Relaxed structures from a DFT study of Ge on Ce's site in CeO2 (Fm-3m)

They can include metastable forms and reference structures, such as a clean host or a free molecule. Learned potentials proposed many of the starting structures, and made any amorphous part.

A periodic cell (Ce38GeO78, charge +4), relaxed in r2SCAN:
117
Lattice="-8.1565 5.4377 8.1565 -8.1565 -8.1565 5.4377 8.1565 5.4377 8.1565" pbc="T T T"
O -1.341 -1.323 1.344
Ce -2.804 -0.079 2.792
O 1.392 1.379 3.84
O -1.362 1.381 3.855
O -4.008 -4.013 4.052
O -1.351 -1.363 4.077
O -4.081 -1.345 4.09
O -4.089 1.343 4.086
Ce -5.248 -5.221 5.384
Ce -5.45 -0.002 5.442
Ce 0.018 0.007 5.401
Ce -2.721 2.722 5.419
Ce 2.749 2.731 5.424
Ce -2.653 -2.679 5.471
O -6.853 -7.027 5.628
O -8.21 -7.238 6.063
O -1.348 1.37 6.687
O 1.361 1.361 6.684
O -6.739 -4.188 6.811
O -4.006 -4.013 6.792
O -6.79 -1.392 6.798
O -4.063 -1.332 6.806
O -1.324 -1.336 6.766
O -6.788 1.37 6.799
O -4.069 1.379 6.79
O -4.121 4.082 6.776
O -1.386 4.093 6.793
O 1.38 4.084 6.793
O 4.115 4.064 6.79
O -6.921 4.135 6.962
Ce -2.714 0.009 8.125
Ce -0.002 2.741 8.109
Ce -8.142 -5.291 8.249
Ce -5.407 -2.688 8.178
Ce -8.155 -0.01 8.162
Ce -5.403 2.673 8.165
Ge -8.207 4.548 8.248
O -1.339 -1.351 9.441
O -9.492 -4.052 9.52
O -4.075 -4.074 9.508
O -6.802 -4.05 9.532
O -9.51 -1.343 9.507
O -6.789 -1.347 9.513
O -4.065 -1.348 9.519
O -9.525 1.378 9.535
O -6.801 1.359 9.533
O -4.081 1.372 9.494
O -1.374 1.378 9.469
O 1.326 1.37 9.45
O 4.061 4.047 9.53
O -6.906 4.063 9.501
O -4.108 4.095 9.517
O -1.376 4.099 9.494
O 1.345 4.085 9.496
Ce -0.085 0.058 10.831
Ce 2.684 2.733 10.841
Ce -2.705 2.751 10.843
Ce -8.154 -2.68 10.909
Ce -2.705 -2.664 10.886
Ce -10.85 -0.009 10.853
Ce -5.451 0 10.865
Ce -5.349 5.379 10.933
Ce 0.005 5.439 10.872
Ce -8.148 2.654 10.953
O -1.543 -1.16 12.054
O -9.529 -1.356 12.246
O -6.828 -1.357 12.247
O -4.159 -1.356 12.236
O -12.236 -1.315 12.223
O -4.067 1.375 12.205
O 1.402 1.393 12.206
O -1.339 1.457 12.206
O -4.067 4.085 12.225
O -1.346 4.109 12.229
O 1.354 4.085 12.228
O -1.346 6.81 12.236
O 1.358 6.8 12.229
O -9.479 1.352 12.274
O -6.783 1.358 12.272
O -6.766 4.08 12.256
O -4.053 6.775 12.253
O 1.348 -1.298 12.375
Ce -2.767 0.065 13.46
Ce -10.884 -2.696 13.585
Ce -5.424 -2.725 13.577
Ce -8.142 -0.001 13.628
Ce -5.435 2.718 13.63
Ce 0.021 2.724 13.57
Ce -2.696 5.428 13.604
Ce 0.005 8.126 13.565
O -3.814 -1.377 14.948
O -1.341 1.193 14.944
O -4.078 1.362 14.921
O -1.342 4.019 14.946
O -6.709 -1.357 14.956
O -12.37 -1.311 14.977
O -9.543 -1.348 14.958
O -9.479 1.374 15.01
O -6.777 1.361 15.003
O -6.795 4.085 15.001
O -4.069 4.076 14.955
O -4.089 6.791 14.961
O -1.367 6.795 14.958
O -1.287 9.564 15.107
Ce -10.859 0.013 16.344
Ce -5.407 -0.003 16.315
Ce -8.139 2.716 16.349
Ce -2.725 2.72 16.298
Ce -5.446 5.426 16.316
Ce -2.787 8.102 16.315
O -6.749 1.343 17.742
O -4.054 1.349 17.659
O -4.072 4.04 17.662
O -4.107 6.766 17.663
O -9.505 1.358 17.75
O -6.782 4.083 17.822
Ce -5.399 2.697 19.022

A periodic cell (Ce38GeO78, charge -2), relaxed in r2SCAN:
117
Lattice="-8.1565 5.4377 8.1565 -8.1565 -8.1565 5.4377 8.1565 5.4377 8.1565" pbc="T T T"
O -1.367 -1.333 1.332
Ce -2.708 0 2.716
O -4.069 -4.078 4.072
O -4.076 -1.365 4.085
O -1.358 -1.362 4.071
O 1.356 1.347 4.125
O -4.072 1.361 4.079
O -1.355 1.359 4.071
Ce -5.449 -5.469 5.439
Ce -2.714 -2.725 5.431
Ce -5.431 0.008 5.444
Ce 0.006 -0.002 5.438
Ce -2.711 2.723 5.437
Ce 2.725 2.711 5.436
O -6.682 3.971 6.683
O -4.071 -4.079 6.801
O -6.803 -4.043 6.792
O -6.788 -1.36 6.797
O -4.07 -1.36 6.796
O -1.358 -1.36 6.798
O -6.803 1.322 6.801
O -4.071 1.36 6.793
O -1.354 1.359 6.799
O 1.365 1.358 6.821
O -4.023 4.087 6.802
O -1.327 4.072 6.795
O 1.372 4.075 6.797
O 4.076 4.075 6.798
O -6.684 -6.692 6.909
Ce -8.124 -5.465 8.133
Ce -5.431 -2.727 8.15
Ce -8.15 -0.001 8.154
Ce -2.714 0.005 8.162
Ce -5.449 2.749 8.154
Ce 0.013 2.713 8.165
Ce -2.697 5.437 8.156
Ce 2.728 5.437 8.156
O -9.508 -4.076 9.518
O -6.782 -4.094 9.513
O -4.072 -4.082 9.514
O -9.511 -1.363 9.516
O -6.791 -1.384 9.514
O -4.076 -1.355 9.509
O -1.359 -1.357 9.524
O -6.801 1.31 9.503
O -9.511 1.365 9.514
O -4.069 1.359 9.52
O -1.352 1.362 9.512
O 1.375 1.357 9.53
O -4.024 4.084 9.506
O -1.327 4.077 9.521
O 1.372 4.079 9.518
O 4.077 4.079 9.518
O -6.682 3.964 9.622
Ce -8.125 2.742 10.847
Ce -5.449 5.435 10.844
Ce -8.143 -2.729 10.869
Ce -2.708 -2.721 10.877
Ce -10.868 0 10.879
Ce -5.431 0.001 10.867
Ce 0.033 -0.023 10.901
Ce -2.711 2.719 10.87
Ce 2.726 2.718 10.882
Ce 0.013 5.447 10.88
O -12.181 -1.365 12.243
O -9.483 -1.359 12.228
O -6.784 -1.36 12.232
O -4.078 -1.36 12.23
O -9.509 1.357 12.237
O -6.781 1.362 12.219
O -4.073 1.361 12.232
O -1.355 1.351 12.234
O 1.355 1.407 12.246
O -4.07 4.074 12.233
O -1.354 4.08 12.234
O 1.366 4.102 12.235
O -4.07 6.802 12.235
O -1.352 6.794 12.231
O 1.375 6.812 12.237
O -1.364 -1.389 12.265
O -6.804 4.082 12.271
Ge -0.416 -2.711 13.592
Ce -8.143 0.005 13.584
Ce -2.708 -0.001 13.592
Ce -5.431 2.725 13.585
Ce 0.006 2.719 13.595
Ce -2.713 5.443 13.588
Ce 0.032 8.183 13.617
O -12.18 -1.368 14.947
O -1.363 -1.389 14.923
O -9.51 1.358 14.95
O -6.791 1.361 14.929
O -4.076 6.79 14.947
O -9.484 -1.353 14.954
O -6.784 -1.357 14.952
O -4.079 -1.356 14.953
O -4.076 1.366 14.958
O -1.359 1.351 14.955
O -6.787 4.078 14.953
O -4.07 4.079 14.953
O -1.357 4.078 14.952
O -1.358 6.804 14.951
O -1.366 9.543 14.979
Ce -10.868 -0.005 16.313
Ce -5.431 0.007 16.313
Ce -8.151 2.721 16.312
Ce -2.714 2.713 16.318
Ce -5.431 5.431 16.32
Ce -2.707 8.159 16.314
O -6.8 1.371 17.623
O -6.804 4.074 17.636
O -9.512 1.36 17.678
O -4.07 1.354 17.672
O -4.07 4.082 17.672
O -4.072 6.795 17.675
Ce -5.449 2.721 19.062
O -6.684 4.191 20.285

A periodic cell (Ce38GeO78, charge -1, atomic moments summing to 0.8 μB), relaxed in r2SCAN:
117
Lattice="-8.1565 5.4377 8.1565 -8.1565 -8.1565 5.4377 8.1565 5.4377 8.1565" pbc="T T T"
O -1.326 -1.272 1.276
Ce -2.735 0.002 2.75
O -1.372 -1.363 4.048
O -1.367 1.365 4.043
O -4.072 -4.075 4.071
O -4.084 -1.361 4.09
O -4.078 1.358 4.083
O 1.348 1.35 4.124
Ce -5.452 -5.475 5.441
Ce -2.718 -2.731 5.437
Ce 0 0 5.437
Ce -2.713 2.73 5.438
Ce 2.72 2.709 5.436
Ce -5.438 0.005 5.451
O -6.688 3.976 6.69
O -4.075 -4.081 6.8
O -6.812 -4.043 6.793
O -6.798 -1.359 6.798
O -4.076 -1.36 6.797
O -1.362 -1.359 6.798
O -6.812 1.324 6.802
O -4.076 1.362 6.795
O -1.358 1.36 6.786
O 1.359 1.357 6.818
O -4.023 4.089 6.801
O -1.323 4.073 6.796
O 1.385 4.079 6.799
O 4.099 4.068 6.794
O -6.689 -6.695 6.905
Ce -8.11 -5.459 8.136
Ce -5.438 -2.724 8.145
Ce -8.156 0.001 8.156
Ce -2.718 0.012 8.158
Ce 0.014 2.714 8.163
Ce -5.453 2.756 8.154
Ce -2.693 5.438 8.157
Ce 2.732 5.438 8.158
Ge 7.499 5.438 8.158
O -9.506 -4.066 9.519
O -6.784 -4.095 9.512
O -4.078 -4.077 9.512
O -6.797 -1.379 9.514
O -4.084 -1.357 9.506
O -1.372 -1.357 9.547
O -9.515 -1.347 9.517
O -6.809 1.314 9.508
O -9.524 1.396 9.521
O -4.072 1.357 9.523
O -1.35 1.362 9.505
O 1.372 1.354 9.533
O -4.025 4.082 9.506
O -1.323 4.076 9.522
O 1.385 4.08 9.516
O 4.1 4.073 9.527
O -6.689 3.971 9.617
Ce -2.735 -2.721 10.846
Ce -5.454 5.435 10.839
Ce -8.143 -2.725 10.871
Ce -10.87 0 10.887
Ce -5.436 0.003 10.866
Ce 0.046 -0.021 10.898
Ce -8.11 2.739 10.853
Ce -2.713 2.719 10.865
Ce 2.72 2.716 10.886
Ce 0.014 5.444 10.88
O -12.18 -1.363 12.247
O -9.479 -1.358 12.229
O -6.772 -1.361 12.236
O -4.056 -1.354 12.225
O -1.366 1.323 12.229
O -9.506 1.356 12.248
O -6.784 1.365 12.218
O -4.079 1.364 12.237
O 1.348 1.405 12.245
O -4.075 4.076 12.232
O -1.358 4.066 12.235
O 1.36 4.098 12.237
O -4.073 6.804 12.238
O -1.349 6.785 12.232
O 1.372 6.814 12.241
O -1.325 -1.446 12.32
O -6.813 4.083 12.27
Ce -8.143 0.005 13.588
Ce -2.735 0.031 13.593
Ce -5.438 2.732 13.589
Ce 0 2.718 13.595
Ce -2.718 5.439 13.582
Ce 0.046 8.179 13.615
O -1.324 -1.442 14.868
O -6.797 1.362 14.935
O -12.18 -1.37 14.95
O -9.48 -1.354 14.956
O -6.771 -1.36 14.952
O -4.057 -1.349 14.96
O -1.372 1.33 14.958
O -9.514 1.359 14.966
O -4.083 1.37 14.956
O -6.797 4.078 14.954
O -4.076 4.079 14.954
O -1.361 4.079 14.954
O -4.083 6.787 14.951
O -1.372 6.828 14.951
O -1.323 9.6 15.041
Ce -10.87 -0.011 16.314
Ce -5.436 0.01 16.316
Ce -8.157 2.72 16.314
Ce -2.719 2.718 16.325
Ce -5.438 5.425 16.319
Ce -2.735 8.126 16.315
O -6.807 1.369 17.627
O -6.813 4.074 17.637
O -9.524 1.354 17.71
O -4.072 1.352 17.67
O -4.075 4.081 17.675
O -4.079 6.792 17.672
Ce -5.452 2.722 19.069
O -6.687 4.187 20.289

A periodic cell (Ce38GeO78, charge +1, atomic moments summing to 0.9 μB), relaxed in r2SCAN:
117
Lattice="-8.1565 5.4377 8.1565 -8.1565 -8.1565 5.4377 8.1565 5.4377 8.1565" pbc="T T T"
O -1.054 -1.055 1.076
Ce -2.728 0.058 2.719
O -1.371 -1.374 3.983
O 1.36 1.367 3.964
O -4.082 -4.075 4.052
O -4.091 -1.34 4.083
O -4.086 1.38 4.084
O -1.357 1.351 4.16
Ce -5.447 -5.433 5.375
Ce -2.732 -2.714 5.428
Ce -5.444 0.003 5.431
Ce -0.007 -0.001 5.428
Ce -2.74 2.725 5.45
Ce 2.695 2.723 5.415
O -7.105 -7.092 6.503
O 1.349 1.36 6.745
O -6.792 -4.181 6.796
O -4.078 -4.07 6.772
O -6.798 -1.359 6.796
O -4.082 -1.363 6.794
O -1.363 -1.361 6.793
O -4.075 1.346 6.811
O -1.361 1.354 6.824
O -6.787 1.452 6.793
O -4.2 4.062 6.795
O -1.428 4.08 6.798
O 1.299 4.079 6.793
O 3.982 4.091 6.796
O -7.106 4.379 7.154
Ce -5.442 -2.729 8.15
Ce -8.22 -5.432 8.15
Ce -8.154 0 8.157
Ce -2.713 -0.016 8.169
Ce -5.414 2.687 8.167
Ce -0.012 2.716 8.152
Ce -2.729 5.434 8.156
O -9.529 -4.072 9.513
O -6.814 -4.071 9.516
O -4.087 -4.097 9.503
O -6.8 -1.367 9.513
O -4.091 -1.384 9.508
O -9.519 -1.314 9.513
O -6.781 1.329 9.531
O -4.066 1.343 9.52
O -1.347 1.362 9.52
O 1.37 1.356 9.499
O -9.513 1.471 9.52
O -4.048 4.06 9.524
O -1.338 4.079 9.513
O 1.407 4.077 9.514
O 4.2 4.079 9.517
O -1.371 -1.355 9.611
O -6.67 3.943 9.621
Ce -2.721 -2.771 10.873
Ce -8.157 -2.711 10.876
Ce -10.866 0.019 10.862
Ce -5.415 -0.019 10.883
Ce 0.051 0.001 10.871
Ce -8.152 2.696 10.893
Ce -2.703 2.69 10.883
Ce 2.737 2.737 10.86
Ce -5.421 5.429 10.888
Ce -0.002 5.433 10.874
O -12.146 -1.366 12.244
O -9.472 -1.364 12.237
O -6.741 -1.359 12.234
O -3.963 -1.353 12.225
O -1.367 1.245 12.229
O -9.52 1.354 12.226
O -4.089 1.361 12.247
O 1.353 1.445 12.233
O -1.362 4.033 12.235
O -6.795 4.071 12.227
O -4.081 4.071 12.232
O 1.36 4.112 12.232
O -4.087 6.781 12.222
O -1.374 6.788 12.237
O 1.343 6.801 12.231
O -6.809 1.357 12.253
O -1.075 -1.648 12.527
Ce -5.441 -2.717 13.592
Ge -0.031 -2.689 13.601
Ce -8.166 -0.008 13.6
Ce -2.725 -0.001 13.648
Ce -5.439 2.71 13.601
Ce -0.001 2.718 13.59
Ce -2.723 5.422 13.591
Ce -0.067 8.149 13.59
O -1.572 9.309 14.741
O -9.522 1.36 14.915
O -1.349 1.432 14.942
O -6.806 4.079 14.913
O -4.077 6.807 14.927
O -12.36 -1.353 14.955
O -9.585 -1.363 14.952
O -6.858 -1.36 14.954
O -4.179 -1.369 14.953
O -6.802 1.359 15.008
O -4.078 1.354 14.968
O -4.079 4.075 14.953
O -1.356 4.081 14.954
O -1.347 6.723 14.967
O -1.58 -1.153 15.165
Ce -2.727 8.158 16.249
Ce -10.899 0.002 16.29
Ce -5.461 0.009 16.339
Ce -8.165 2.718 16.312
Ce -2.724 2.73 16.315
Ce -5.44 5.445 16.29
O -9.518 1.362 17.585
O -6.813 4.066 17.584
O -4.075 6.805 17.644
O -4.087 1.385 17.676
O -4.086 4.1 17.678
O -6.806 1.356 17.811
Ce -5.435 2.781 19.026
O -6.587 4.288 20.177

A periodic cell (Ce38GeO78, charge +3, atomic moments summing to 0.9 μB), relaxed in r2SCAN:
117
Lattice="-8.1565 5.4377 8.1565 -8.1565 -8.1565 5.4377 8.1565 5.4377 8.1565" pbc="T T T"
O -1.159 -1.158 1.059
Ce -2.7 0.057 2.701
O 1.35 1.359 3.836
O -1.335 -1.333 3.962
O -4.011 -4.011 4.074
O -4.063 -1.318 4.067
O -4.076 1.377 4.074
O -1.369 1.381 4.167
O -6.784 -6.778 4.554
Ce -2.659 -2.659 5.414
Ce -5.425 -0.008 5.433
Ce 0 0.007 5.434
Ce 2.688 2.706 5.404
Ce -5.247 -5.244 5.453
Ce -2.751 2.71 5.471
O -7.219 -7.218 5.75
O 1.349 1.35 6.698
O -6.762 -4.206 6.804
O -4.01 -4.006 6.8
O -6.8 -1.394 6.793
O -1.35 -1.351 6.768
O -4.077 -1.331 6.788
O -6.796 1.406 6.782
O -4.089 1.375 6.821
O -1.371 1.36 6.833
O -4.213 4.09 6.813
O -1.436 4.091 6.807
O 1.303 4.075 6.795
O 3.994 4.056 6.766
Ce -2.745 0.008 8.146
Ce -0.016 2.726 8.136
Ce 2.708 5.422 8.14
Ce -8.268 -5.361 8.223
Ce -5.462 -2.697 8.167
Ce -8.162 0.002 8.152
Ce -5.471 2.726 8.223
Ce -2.74 5.443 8.164
O -9.553 -4.052 9.525
O -6.841 -4.057 9.534
O -4.115 -4.106 9.491
O -6.809 -1.355 9.516
O -4.108 -1.377 9.5
O -9.526 -1.313 9.517
O -1.391 -1.348 9.543
O -6.819 1.345 9.512
O 1.316 1.341 9.464
O -9.546 1.444 9.522
O -4.1 1.362 9.538
O -1.373 1.353 9.535
O 4.158 4.047 9.51
O -3.995 4.081 9.525
O -1.325 4.073 9.509
O 1.4 4.063 9.508
O -6.624 4.003 9.701
Ce -2.795 -2.753 10.821
Ce -0.049 0.036 10.824
Ce -8.171 -2.696 10.891
Ce -10.853 0.019 10.862
Ce -5.432 -0.001 10.897
Ce -8.097 2.737 10.87
Ce -2.712 2.685 10.887
Ce 2.731 2.739 10.854
Ce 0 5.4 10.856
Ce -5.365 5.333 10.955
O -6.783 -1.359 12.235
O -4.013 -1.373 12.214
O -12.29 -1.316 12.217
O -9.539 -1.349 12.239
O -1.341 1.225 12.231
O 1.405 1.291 12.191
O -9.474 1.377 12.231
O -6.772 1.364 12.239
O -4.063 4.033 12.247
O -1.346 4.002 12.238
O 1.369 4.03 12.23
O -1.357 6.755 12.222
O 1.354 6.751 12.219
O -4.058 1.334 12.274
O -4.065 6.756 12.264
O -1.201 -1.696 12.36
O -6.778 4.075 12.364
Ce -0.024 8.072 13.544
Ce -8.164 0.007 13.598
Ce -2.713 -0.032 13.649
Ce -5.433 2.679 13.639
Ce 0.01 2.696 13.59
Ce -2.709 5.401 13.611
O -1.522 9.358 14.821
O -6.834 -1.377 14.944
O -4.112 -1.392 14.939
O -9.491 1.364 14.948
O -1.352 1.431 14.947
O -1.37 6.739 14.949
O -9.59 -1.366 14.951
O -12.384 -1.322 14.973
O -6.797 1.346 14.986
O -4.069 1.322 14.986
O -4.085 4.062 14.961
O -1.349 4.075 14.951
O -4.103 6.773 14.966
O -1.439 -1.192 15.117
O -6.809 4.061 15.083
O 1.026 9.666 15.097
Ge -0.435 10.441 15.888
Ce -10.873 -0.018 16.317
Ce -5.452 -0.027 16.317
Ce -8.175 2.693 16.332
Ce -2.732 2.741 16.313
Ce -5.453 5.423 16.322
Ce -2.791 8.089 16.287
O -9.535 1.338 17.628
O -6.791 1.321 17.727
O -4.102 1.368 17.703
O -4.096 4.054 17.669
O -4.116 6.764 17.675
O -6.811 4.062 17.888
Ce -5.399 2.669 18.997

A periodic cell (Ce19GeO40, charge +2), relaxed in r2SCAN:
60
Lattice="-2.7188 5.4377 8.1565 8.1565 5.4377 2.7188 -8.1565 5.4377 -2.7188" pbc="T T T"
O -4.178 4.086 -1.36
O -6.691 6.981 -1.24
Ce -5.508 5.504 -0.038
Ce -2.773 8.131 -0.02
Ce -2.805 2.823 0.089
O 1.231 9.642 1.167
O -1.283 9.658 1.164
O -1.396 4.215 1.333
O 1.323 4.176 1.301
O -1.366 6.893 1.344
O 1.436 6.874 1.341
O -4.059 9.522 1.316
O -4.121 4.117 1.377
O -6.843 6.796 1.383
O -4.109 6.821 1.391
Ce -2.749 10.948 2.627
Ce -0.03 2.721 2.652
Ce 2.711 5.447 2.694
Ce -2.749 5.463 2.728
Ce -5.47 8.165 2.696
Ce -0.01 8.16 2.692
O 1.36 4.083 4.046
O 1.293 6.775 4.042
O 3.951 6.824 4.037
O -6.854 9.488 4.042
O -4.12 9.549 4.026
O -1.408 9.52 3.954
O 1.318 9.503 3.987
O -4.16 12.243 4.032
O -1.388 4.071 4.058
O -1.385 6.814 4.076
O -9.634 9.516 4.083
O -1.406 12.218 4.065
O -4.111 6.812 4.228
O 6.584 7.002 4.154
Ce -2.718 8.27 5.318
Ce -0.024 5.399 5.37
Ce 2.637 8.146 5.403
Ce -5.494 10.863 5.404
Ce -0.038 10.894 5.387
Ce -2.757 13.536 5.354
O -4.138 9.377 6.745
O -1.399 9.518 6.714
O -1.505 6.77 6.833
O 1.21 6.78 6.759
O 1.319 9.509 6.757
O 4.029 9.505 6.782
O -6.78 12.227 6.776
O -4.102 12.187 6.753
O -1.375 12.242 6.77
O 1.331 12.204 6.773
O -2.828 6.454 7.37
Ge -2.743 15.569 8.033
Ce 2.642 10.795 8.063
Ce -2.736 10.894 8.112
Ce 0.035 13.569 8.126
Ce -0.048 8.175 8.198
O 1.335 9.493 9.477
O 4.104 9.529 9.525
O 1.593 12.224 9.48

A periodic cell (Ce38GeO78, charge +2), relaxed in r2SCAN:
117
Lattice="-8.1565 5.4377 8.1565 -8.1565 -8.1565 5.4377 8.1565 5.4377 8.1565" pbc="T T T"
O -1.239 -1.239 1.205
Ce -2.692 0.069 2.706
O -1.35 -1.362 4.04
O -4.048 -4.049 4.094
O -4.064 -1.332 4.078
O -4.065 1.387 4.075
O -1.345 1.357 4.118
O 1.352 1.351 4.138
Ce -2.706 -2.704 5.437
Ce -5.417 0.005 5.433
Ce 0.005 0.015 5.441
Ce -2.7 2.724 5.429
Ce 2.702 2.712 5.428
Ce -5.415 -5.39 5.52
O -4.068 -4.068 6.811
O -6.796 -3.986 6.773
O -6.793 -1.311 6.797
O -4.062 -1.347 6.794
O -6.78 1.389 6.785
O -4.056 1.359 6.815
O -1.352 1.365 6.806
O 1.361 1.367 6.812
O -6.892 4.09 6.835
O -4.108 4.076 6.783
O -1.365 4.093 6.79
O 1.36 4.094 6.789
O 4.084 4.06 6.775
O -1.347 -1.356 6.859
O -6.628 -6.603 6.963
Ce -8.15 -5.431 8.138
Ce -5.45 -2.685 8.147
Ce 0.008 2.745 8.136
Ge -8.152 4.704 8.072
Ce -8.146 0.031 8.154
Ce -2.705 0.007 8.165
Ce -5.39 2.701 8.15
Ce 2.745 5.439 8.159
O -6.886 4.213 9.353
O -9.513 -4.053 9.515
O -6.789 -4.055 9.508
O -4.074 -4.072 9.508
O -4.082 -1.373 9.512
O -9.502 -1.315 9.516
O -6.792 -1.313 9.518
O -4.046 1.343 9.53
O -9.513 1.426 9.525
O -6.76 1.425 9.533
O -1.327 1.377 9.504
O 1.373 1.378 9.509
O -4.111 4.057 9.514
O -1.367 4.087 9.507
O 1.395 4.092 9.505
O 4.143 4.081 9.508
O -1.353 -1.359 9.705
Ce -2.777 -2.797 10.803
Ce 0.062 0.101 10.807
Ce 0.013 5.423 10.848
Ce -8.144 -2.704 10.862
Ce -10.876 0.016 10.887
Ce -5.404 0.014 10.885
Ce -8.145 2.716 10.905
Ce -2.722 2.719 10.882
Ce 2.751 2.744 10.887
Ce -5.447 5.501 10.856
O -9.512 -1.352 12.23
O -6.698 -1.352 12.23
O -3.812 -1.368 12.234
O -12.317 -1.345 12.211
O -1.356 1.19 12.217
O -9.499 1.366 12.241
O -6.793 1.36 12.24
O 1.385 1.357 12.209
O -1.355 4.012 12.225
O -6.788 4.073 12.176
O -4.068 4.093 12.23
O 1.376 4.081 12.23
O -4.079 6.813 12.221
O -1.35 6.758 12.216
O 1.361 6.795 12.222
O -4.091 1.38 12.262
O -0.04 -1.684 12.861
Ce 0 8.107 13.543
Ce -10.875 -2.712 13.588
Ce -8.142 0.005 13.601
Ce -5.441 2.743 13.587
Ce 0.015 2.74 13.593
Ce -2.724 5.431 13.583
Ce -2.744 0.075 13.716
O -12.164 -1.365 14.932
O -9.495 -1.358 14.94
O -6.808 -1.359 14.941
O -1.353 1.461 14.944
O -6.795 4.081 14.949
O -4.073 4.088 14.948
O -1.361 6.847 14.94
O -4.149 -1.348 14.952
O -9.499 1.369 14.959
O -6.798 1.373 14.973
O -4.075 1.376 14.976
O -1.344 4.141 14.952
O -4.079 6.791 14.951
O -1.307 9.588 14.992
O -1.517 -1.188 15.067
Ce -10.86 -0.016 16.292
Ce -5.446 0.002 16.314
Ce -8.144 2.718 16.323
Ce -2.697 2.76 16.324
Ce -5.423 5.442 16.3
Ce -2.75 8.137 16.303
O -9.521 1.329 17.669
O -6.793 1.357 17.693
O -4.082 1.383 17.682
O -6.773 4.094 17.696
O -4.064 4.083 17.671
O -4.072 6.8 17.673
Ce -5.403 2.693 19.001
O -6.877 4.055 20.477

A periodic cell (Ce38GeO78, charge +4), relaxed in r2SCAN:
117
Lattice="-8.1565 5.4377 8.1565 -8.1565 -8.1565 5.4377 8.1565 5.4377 8.1565" pbc="T T T"
O -1.361 -1.31 1.31
Ce -2.767 -0.021 2.775
O -4.036 -4.067 3.997
O -4.098 -1.354 4.09
O -1.372 -1.371 4.083
O -4.123 1.35 4.101
O 1.311 1.32 4.058
O -1.434 1.366 4.088
Ce -5.297 -5.412 5.223
Ce -5.461 -0.024 5.431
Ce -0.011 0.003 5.431
Ce 2.684 2.747 5.428
Ce -2.715 -2.709 5.464
Ce -2.751 2.728 5.469
O -4.027 -4.05 6.731
O -9.208 -6.938 6.764
O -6.764 -4.253 6.812
O -6.81 -1.476 6.792
O -4.079 -1.353 6.821
O -1.346 -1.363 6.826
O -4.079 1.342 6.812
O -6.794 1.359 6.789
O -1.361 1.351 6.79
O 1.343 1.369 6.772
O -4.09 4.051 6.791
O -1.36 4.081 6.812
O 1.374 4.087 6.807
O 4.087 4.077 6.78
O -6.786 4.213 7.022
O -6.237 -5.51 7.328
Ce -8.15 -0.002 8.144
Ce -5.349 2.633 8.125
Ce -2.699 5.424 8.144
Ce -5.389 -2.691 8.191
Ce -2.682 -0.017 8.168
Ce -0.009 2.715 8.151
Ge 7.406 5.353 8.185
Ce -8.304 -5.402 8.305
O -7.119 4.813 8.316
O -4.091 -4.068 9.493
O -4.071 -1.377 9.53
O -9.492 -1.347 9.483
O -6.768 -1.249 9.507
O -4.052 1.328 9.507
O 1.369 1.348 9.507
O -9.513 1.363 9.517
O -1.341 1.355 9.522
O -6.786 1.567 9.536
O -4.248 4.036 9.547
O -1.427 4.072 9.521
O 1.337 4.083 9.508
O 4.071 4.078 9.52
O -9.563 -4.062 9.557
O -6.848 -4.01 9.55
O -1.354 -1.371 9.585
Ce -10.832 -0.01 10.825
Ce 2.699 2.739 10.841
Ce -8.145 -2.685 10.902
Ce -2.737 -2.725 10.856
Ce -5.422 0.018 10.894
Ce 0.058 -0.011 10.873
Ce -8.23 2.647 10.94
Ce -2.721 2.697 10.861
Ce -0.001 5.445 10.864
Ce -5.313 5.483 10.957
O -6.782 4.071 11.941
O -12.118 -1.376 12.181
O -9.461 -1.356 12.232
O -6.746 -1.354 12.238
O -4.023 -1.327 12.237
O -1.368 1.3 12.231
O -9.503 1.355 12.242
O -4.078 1.386 12.232
O 1.363 1.446 12.234
O -1.37 4.039 12.227
O -4.077 4.129 12.234
O 1.328 4.109 12.229
O -4.09 6.811 12.21
O -1.376 6.787 12.235
O 1.321 6.804 12.236
O -6.811 1.354 12.275
O -1.265 -1.518 12.387
Ce -0.055 2.745 13.527
Ce -5.424 -2.712 13.591
Ce -8.135 -0.014 13.621
Ce -2.72 0.028 13.6
Ce -5.438 2.711 13.585
Ce -2.712 5.437 13.601
Ce -0.042 8.125 13.577
O -6.801 4.079 14.817
O -12.236 -1.427 14.905
O -4.085 1.361 14.926
O -4.081 4.075 14.936
O -1.353 4.091 14.928
O -4.098 6.801 14.913
O -1.373 6.807 14.95
O -9.506 -1.357 14.952
O -6.746 -1.361 14.957
O -3.954 -1.354 14.978
O -1.377 1.339 14.979
O -9.496 1.357 14.972
O -6.785 1.365 15.027
O -1.321 9.552 15.057
Ce -10.878 0.012 16.279
Ce -5.436 0.003 16.343
Ce -8.156 2.705 16.325
Ce -2.741 2.734 16.294
Ce -5.447 5.446 16.268
Ce -2.78 8.105 16.305
O -6.795 4.063 17.565
O -4.071 4.095 17.643
O -4.08 6.797 17.62
O -9.54 1.331 17.705
O -4.092 1.376 17.651
O -6.805 1.341 17.824
Ce -5.401 2.786 18.992
O -6.597 4.254 20.224
